Relaxed structures: Ga4Se3S

In Ga4Se3S, one Se atom in 12 (site 3 of 3) was replaced by P, As or Br. All runs used one cell of 32 atoms, in which the atoms and the lattice relaxed.

Ga4Se3S (Pmc21), relaxed in HSE06+D3(BJ):
{"group": "Pmc2_1", "cell": {"a": 3.685, "b": 6.38, "c": 15.638}, "sites": [["Ga", "2a", 0, 0.3286, 0.3293], ["Ga", "2a", 0, 0.3322, 0.1737], ["Ga", "2b", 0.5, 0.1619, 0.8288], ["Ga", "2b", 0.5, 0.1663, 0.6735], ["S", "2b", 0.5, 0.1664, 0.3946], ["Se", "2a", 0, 0.3333, 0.9035], ["Se", "2a", 0, 0.3336, 0.5986], ["Se", "2b", 0.5, 0.1663, 0.0981]]}

P substituting for Se (site 3 of 3) in Ga4Se3S (Pmc21), 1 in 12, relaxed in r2SCAN+D3(BJ):
32
Lattice="3.7257 6.4504 -0.0164 3.7257 -6.4504 0.0164 -3.7257 0.0392 -15.6656" pbc="T T T"
Se 0 -4.262 -14.09
Se 0 2.183 -14.099
S -1.862 -1.031 -13.955
S 1.862 -1.031 -13.955
Ga 0 4.375 -12.969
Ga 0 -2.076 -12.933
Ga -1.866 1.086 -12.933
Ga 1.866 1.086 -12.933
Ga 1.772 -5.277 -10.47
Ga 0 -2.201 -10.488
Ga 1.954 1.173 -10.486
Ga 0 4.351 -10.536
Se 1.853 -1.02 -9.423
Se 0 2.189 -9.437
P 3.726 2.207 -9.449
Se 1.873 5.431 -9.439
Se 0 -2.167 -6.333
Se 3.726 -2.156 -6.316
S 1.862 -5.387 -6.172
S 1.864 1.063 -6.188
Ga 1.856 -1.052 -5.176
Ga 5.595 -1.052 -5.176
Ga 0 2.111 -5.187
Ga 3.726 2.111 -5.189
Ga 3.726 2.141 -2.753
Ga 3.726 -4.311 -2.736
Ga 1.859 -1.076 -2.743
Ga 5.593 -1.076 -2.743
Se 3.726 -2.151 -1.587
Se 1.863 1.074 -1.582
Se 5.589 1.074 -1.582
Se 3.726 4.296 -1.593

P substituting for Se (site 3 of 3) in Ga4Se3S (Pmc21), 1 in 12, relaxed in rVV10:
32
Lattice="3.81 6.5966 -0.0215 3.81 -6.5966 0.0215 -3.81 0.0525 -15.7053" pbc="T T T"
Se 0 -4.352 -14.176
Se 0 2.239 -14.19
S -1.904 -1.044 -14.037
S 1.904 -1.044 -14.037
Ga 0 -2.113 -12.991
Ga -1.909 1.117 -12.99
Ga 1.909 1.117 -12.99
Ga 0 4.484 -13.041
Ga 0 4.46 -10.558
Ga 1.8 -5.38 -10.472
Ga 0 -2.254 -10.497
Ga 2.01 1.216 -10.493
Se 1.895 -1.032 -9.413
Se 0 2.25 -9.429
P 3.81 2.269 -9.424
Se 1.915 5.564 -9.434
Se 0 -2.214 -6.388
Se 3.81 -2.202 -6.372
S 1.905 -5.509 -6.213
S 1.905 1.088 -6.235
Ga 1.899 -1.072 -5.203
Ga 5.721 -1.072 -5.203
Ga 0 2.163 -5.219
Ga 3.81 2.161 -5.221
Ga 3.81 -4.404 -2.714
Ga 1.901 -1.097 -2.721
Ga 5.719 -1.097 -2.721
Ga 3.81 2.193 -2.736
Se 3.81 4.398 -1.551
Se 3.81 -2.196 -1.538
Se 1.904 1.103 -1.538
Se 5.715 1.103 -1.538

P substituting for Se (site 3 of 3) in Ga4Se3S (Pmc21), 1 in 12, relaxed in r2SCAN+rVV10:
32
Lattice="3.7268 6.4523 -0.0187 3.7268 -6.4523 0.0187 -3.7268 0.0448 -15.6662" pbc="T T T"
Se 0 -4.259 -14.093
Se 0 2.188 -14.104
S -1.862 -1.027 -13.961
S 1.862 -1.027 -13.961
Ga 0 4.381 -12.973
Ga 0 -2.071 -12.934
Ga -1.866 1.09 -12.935
Ga 1.866 1.09 -12.935
Ga 1.772 -5.274 -10.468
Ga 0 -2.196 -10.488
Ga 1.955 1.178 -10.487
Ga 0 4.357 -10.538
Se 1.853 -1.015 -9.419
Se 0 2.195 -9.436
P 3.727 2.213 -9.446
Se 1.874 5.438 -9.438
Se 0 -2.167 -6.335
Se 3.727 -2.157 -6.319
S 1.863 -5.389 -6.173
S 1.864 1.064 -6.192
Ga 1.857 -1.052 -5.176
Ga 5.597 -1.052 -5.176
Ga 0 2.113 -5.188
Ga 3.727 2.112 -5.19
Ga 3.727 2.143 -2.752
Ga 3.727 -4.311 -2.733
Ga 1.859 -1.075 -2.741
Ga 5.594 -1.075 -2.741
Se 3.727 -2.15 -1.582
Se 1.863 1.076 -1.578
Se 5.59 1.076 -1.578
Se 3.727 4.299 -1.59

As substituting for Se (site 3 of 3) in Ga4Se3S (Pmc21), 1 in 12, relaxed in r2SCAN+D3(BJ):
32
Lattice="3.7359 6.4674 -0.0114 3.7359 -6.4674 0.0114 -3.7359 0.027 -15.6761" pbc="T T T"
Se 0 -4.287 -14.106
Se 0 2.177 -14.113
S -1.868 -1.048 -13.973
S 1.868 -1.048 -13.973
Ga 0 -2.095 -12.954
Ga -1.871 1.073 -12.953
Ga 1.871 1.073 -12.953
Ga 0 4.373 -12.984
Ga 1.796 -5.32 -10.496
Ga 0 -2.205 -10.51
Ga 1.94 1.148 -10.507
Ga 0 4.346 -10.549
Se 0 2.177 -9.459
Se 1.879 5.427 -9.457
Se 1.857 -1.04 -9.446
As 3.736 2.192 -9.351
Se 0 -2.165 -6.325
Se 3.736 -2.157 -6.317
S 1.867 -5.396 -6.17
S 1.869 1.072 -6.181
Ga 1.864 -1.049 -5.176
Ga 5.608 -1.049 -5.176
Ga 0 2.122 -5.185
Ga 3.736 2.122 -5.184
Ga 3.736 -4.319 -2.738
Ga 1.865 -1.076 -2.742
Ga 5.607 -1.076 -2.742
Ga 3.736 2.149 -2.747
Se 3.736 -2.156 -1.591
Se 1.867 1.078 -1.584
Se 5.605 1.078 -1.584
Se 3.736 4.311 -1.594

As substituting for Se (site 3 of 3) in Ga4Se3S (Pmc21), 1 in 12, relaxed in rVV10:
32
Lattice="3.8225 6.6171 -0.0131 3.8225 -6.6171 0.0131 -3.8225 0.0317 -15.7175" pbc="T T T"
Se 0 -4.388 -14.197
Se 0 2.226 -14.207
S -1.912 -1.071 -14.059
S 1.912 -1.071 -14.059
Ga 0 4.476 -13.056
Ga 0 -2.141 -13.016
Ga -1.914 1.095 -13.014
Ga 1.914 1.095 -13.014
Ga 0 4.448 -10.571
Ga 1.828 -5.437 -10.504
Ga 0 -2.267 -10.523
Ga 1.994 1.18 -10.517
Se 0 2.229 -9.453
Se 1.923 5.553 -9.453
Se 1.9 -1.064 -9.44
As 3.822 2.244 -9.314
Se 0 -2.211 -6.378
Se 3.822 -2.202 -6.375
S 1.91 -5.518 -6.213
S 1.913 1.099 -6.226
Ga 1.909 -1.069 -5.204
Ga 5.736 -1.069 -5.204
Ga 0 2.176 -5.216
Ga 3.822 2.174 -5.211
Ga 3.822 -4.414 -2.718
Ga 1.909 -1.098 -2.72
Ga 5.736 -1.098 -2.72
Ga 3.822 2.202 -2.727
Se 3.822 -2.202 -1.543
Se 1.91 1.107 -1.539
Se 5.735 1.107 -1.539
Se 3.822 4.414 -1.549

As substituting for Se (site 3 of 3) in Ga4Se3S (Pmc21), 1 in 12, relaxed in r2SCAN+rVV10:
32
Lattice="3.7369 6.469 -0.0141 3.7369 -6.469 0.0141 -3.7369 0.0337 -15.6762" pbc="T T T"
Se 0 -4.283 -14.109
Se 0 2.182 -14.118
S -1.868 -1.043 -13.978
S 1.868 -1.043 -13.978
Ga 0 -2.089 -12.955
Ga -1.871 1.079 -12.955
Ga 1.871 1.079 -12.955
Ga 0 4.379 -12.987
Ga 0 4.354 -10.55
Ga 1.796 -5.315 -10.493
Ga 0 -2.199 -10.509
Ga 1.941 1.154 -10.507
Se 0 2.184 -9.457
Se 1.88 5.435 -9.456
Se 1.857 -1.034 -9.442
As 3.737 2.2 -9.349
Se 0 -2.165 -6.327
Se 3.737 -2.158 -6.319
S 1.867 -5.397 -6.171
S 1.869 1.072 -6.185
Ga 1.865 -1.049 -5.176
Ga 5.609 -1.049 -5.176
Ga 0 2.123 -5.186
Ga 3.737 2.123 -5.185
Ga 3.737 -4.319 -2.734
Ga 1.866 -1.075 -2.739
Ga 5.608 -1.075 -2.739
Ga 3.737 2.151 -2.747
Se 3.737 -2.154 -1.585
Se 1.868 1.08 -1.58
Se 5.606 1.08 -1.58
Se 3.737 4.313 -1.591

Br substituting for Se (site 3 of 3) in Ga4Se3S (Pmc21), 1 in 12, relaxed in r2SCAN+D3(BJ):
32
Lattice="3.7152 6.4408 -0.0079 3.7152 -6.4408 0.0079 -3.7152 0.019 -16.0214" pbc="T T T"
Se 0 -4.27 -14.391
Se 0 2.176 -14.436
S -1.871 -1.059 -14.29
S 1.871 -1.059 -14.29
Ga 0 -2.064 -13.278
Ga -1.839 1.049 -13.28
Ga 1.839 1.049 -13.28
Ga 0 4.341 -13.26
Ga 0 -1.768 -10.891
Ga -1.562 0.919 -10.898
Ga 1.562 0.919 -10.898
Ga 0 4.323 -10.814
Br 3.715 2.177 -9.819
Se 1.894 -1.068 -9.552
Se 0 2.214 -9.571
Se 1.821 5.372 -9.56
Se 0 -2.156 -6.39
Se 3.715 -2.151 -6.378
S 1.858 -5.374 -6.238
S 1.858 1.067 -6.246
Ga 3.715 -4.331 -5.22
Ga 1.853 -1.046 -5.223
Ga 5.577 -1.046 -5.223
Ga 3.715 2.112 -5.23
Ga 3.715 -4.303 -2.787
Ga 1.856 -1.071 -2.795
Ga 5.574 -1.071 -2.795
Ga 3.715 2.138 -2.797
Se 3.715 -2.148 -1.63
Se 1.858 1.071 -1.62
Se 5.573 1.071 -1.62
Se 3.715 4.291 -1.637

Br substituting for Se (site 3 of 3) in Ga4Se3S (Pmc21), 1 in 12, relaxed in rVV10:
32
Lattice="3.8203 6.6122 -0.0012 3.8203 -6.6122 0.0012 -3.8203 0.0029 -15.9567" pbc="T T T"
Se 0 -4.401 -14.427
Se 0 2.227 -14.449
S -1.921 -1.104 -14.28
S 1.921 -1.104 -14.28
Ga 0 -2.159 -13.301
Ga -1.901 1.073 -13.291
Ga 1.901 1.073 -13.291
Ga 0 4.443 -13.24
Ga 0 -2.009 -10.797
Ga -1.749 1.018 -10.789
Ga 1.749 1.018 -10.789
Ga 0 4.419 -10.738
Br 3.82 2.212 -9.578
Se 1.924 -1.107 -9.479
Se 0 2.235 -9.476
Se 1.896 5.505 -9.48
Se 0 -2.207 -6.42
Se 3.82 -2.204 -6.422
S 1.907 -5.516 -6.273
S 1.913 1.096 -6.275
Ga 1.909 -1.069 -5.237
Ga 5.731 -1.069 -5.237
Ga 0 2.165 -5.246
Ga 3.82 2.167 -5.239
Ga 3.82 -4.419 -2.757
Ga 1.91 -1.102 -2.755
Ga 5.731 -1.102 -2.755
Ga 3.82 2.193 -2.753
Se 3.82 -2.209 -1.57
Se 1.909 1.097 -1.558
Se 5.732 1.097 -1.558
Se 3.82 4.404 -1.57

Br substituting for Se (site 3 of 3) in Ga4Se3S (Pmc21), 1 in 12, relaxed in r2SCAN+rVV10:
32
Lattice="3.7147 6.4432 -0.0075 3.7147 -6.4432 0.0075 -3.7147 0.018 -16.0163" pbc="T T T"
Se 0 -4.267 -14.393
Se 0 2.176 -14.432
S -1.871 -1.057 -14.29
S 1.871 -1.057 -14.29
Ga 0 -2.061 -13.275
Ga -1.842 1.05 -13.276
Ga 1.842 1.05 -13.276
Ga 0 4.344 -13.257
Ga 0 -1.777 -10.885
Ga -1.568 0.919 -10.893
Ga 1.568 0.919 -10.893
Ga 0 4.325 -10.809
Br 3.715 2.178 -9.803
Se 0 2.213 -9.566
Se 1.823 5.373 -9.553
Se 1.892 -1.07 -9.545
Se 0 -2.158 -6.394
Se 3.715 -2.153 -6.382
S 1.858 1.066 -6.25
S 1.857 -5.378 -6.243
Ga 3.715 -4.333 -5.221
Ga 1.853 -1.047 -5.223
Ga 5.577 -1.047 -5.223
Ga 3.715 2.112 -5.23
Ga 3.715 -4.305 -2.786
Ga 1.856 -1.072 -2.794
Ga 5.574 -1.072 -2.794
Ga 3.715 2.138 -2.795
Se 3.715 -2.15 -1.626
Se 1.857 1.07 -1.615
Se 5.572 1.07 -1.615
Se 3.715 4.291 -1.632
